Relaxed structures: MgTa2O6

A uniaxial stress strained MgTa2O6 along [001]. Positive strain is tensile. The atoms and the rest of the lattice relaxed, so that the only stress is the imposed one.

MgTa2O6 (P42/mnm), +1.2% uniaxial strain along [001], relaxed in PBEsol (VASP):
{"group": "P4_2/mnm", "cell": {"a": 4.712, "c": 9.291}, "sites": [["Mg", "2a", 0, 0, 0], ["O", "4f", 0.1898, 0.8102, 0.5], ["O", "8j", 0.2021, 0.7979, 0.1764], ["Ta", "4e", 0, 0, 0.3329]]}

MgTa2O6 (P42/mnm), +2.4% uniaxial strain along [001], relaxed in PBEsol (VASP):
{"group": "P4_2/mnm", "cell": {"a": 4.695, "c": 9.401}, "sites": [["Mg", "2a", 0, 0, 0], ["O", "4f", 0.1896, 0.8104, 0.5], ["O", "8j", 0.2018, 0.7982, 0.1773], ["Ta", "4e", 0, 0, 0.3335]]}

MgTa2O6 (P42/mnm), +3.6% uniaxial strain along [001], relaxed in PBEsol (VASP):
{"group": "P4_2/mnm", "cell": {"a": 4.679, "c": 9.511}, "sites": [["Mg", "2a", 0, 0, 0], ["O", "4f", 0.1894, 0.8106, 0.5], ["O", "8j", 0.2016, 0.7984, 0.1781], ["Ta", "4e", 0, 0, 0.3342]]}

MgTa2O6 (P42/mnm), +3.6% uniaxial strain along [001], other dimensions held, relaxed in PBEsol (VASP):
{"group": "P4_2/mnm", "cell": {"a": 4.728, "c": 9.511}, "sites": [["Mg", "2a", 0, 0, 0], ["O", "4f", 0.1878, 0.8122, 0.5], ["O", "8j", 0.2025, 0.7975, 0.1792], ["Ta", "4e", 0, 0, 0.3335]]}
